Ti3InN (Pmmm)

Ti3InN was modelled from Zr3InN (Pmmm) by replacing Zr by Ti.

The geometry is from r2SCAN (our DFT code, 500 eV cutoff) under symmetry constraints. Values from PBEsol (our DFT code) follow a separate relaxation.

Computing times, on virtual CPUs of a shared AMD EPYC server
Method | k-points | One run
r2SCAN (our DFT code) | 12×9×6 | 37 s on 1 CPU
PBEsol (our DFT code) | 12×9×6 | 26 s on 1 CPU
SCAN (VASP) | 12×9×6 | not given
mBEEF (VASP) | 12×9×6 | not given
HSE06 (our DFT code) | 10×7×5 | 58 s on 2 CPUs
One run is the wall time to compute the 5-atom cell from scratch, at fixed geometry with those k-points, plus any analysis of its bands, orbitals and charges, which differs between methods.

The plasma energy is the unscreened one, from the bands' slopes on the Fermi surface, which was sampled on a fine grid of its own, and not on the k-mesh. It is not the plasmon's energy, which is shifted by transitions between bands. Among metals that have been measured, Drude fits to optical data mostly come within 10% of such values for simple and noble metals. They are up to about 40% lower for transition metals and their compounds, and lower still for strongly correlated ones. The mean over directions is a root mean square. The resistivity is only the part that phonons cause in a perfect, ordered crystal, by the Boltzmann equation with harmonic phonons and no thermal expansion. In tests, half of 74 compounds measured 1.1 to 2 times r2SCAN's value, or 1.2 to 2.1 times PBEsol's, in part from their defects. A quarter measured more, carbides often several times as much, and a few about a third less than was computed. The mean over directions is the inverse of the mean conductivity, and is near a polycrystal's value.

data_Ti3InN
_symmetry_space_group_name_H-M 'Pmmm'
_symmetry_Int_Tables_number 47
_cell_length_a 3.103
_cell_length_b 4.036
_cell_length_c 6.004
_cell_angle_alpha 90
_cell_angle_beta 90
_cell_angle_gamma 90
loop_
_atom_site_label
_atom_site_fract_x
_atom_site_fract_y
_atom_site_fract_z
N1 0 0.5 0
Ti1 0 0 0
Ti2 0.5 0.5 0.231
In1 0 0 0.5

Method | Formation energy (eV/atom) | Volume per atom (Å³) | Resistivity from phonons at 300 K (mean over directions), in μΩ cm | Drude plasma energy (mean over directions), in eV
r2SCAN | −0.999 | 15.04 | 52.6 | 2.99
PBEsol | −0.996 | 14.69 | 59.7 | 2.84

It has no band gap in r2SCAN, and the states at the Fermi level are mainly Ti d. It has none in HSE06 either.

A sample of this composition has been made, with a cell that fits Pm-3m (quoted by Chen et al., 2017).

At 0 K, r2SCAN finds no imaginary vibration in a supercell of 120 atoms.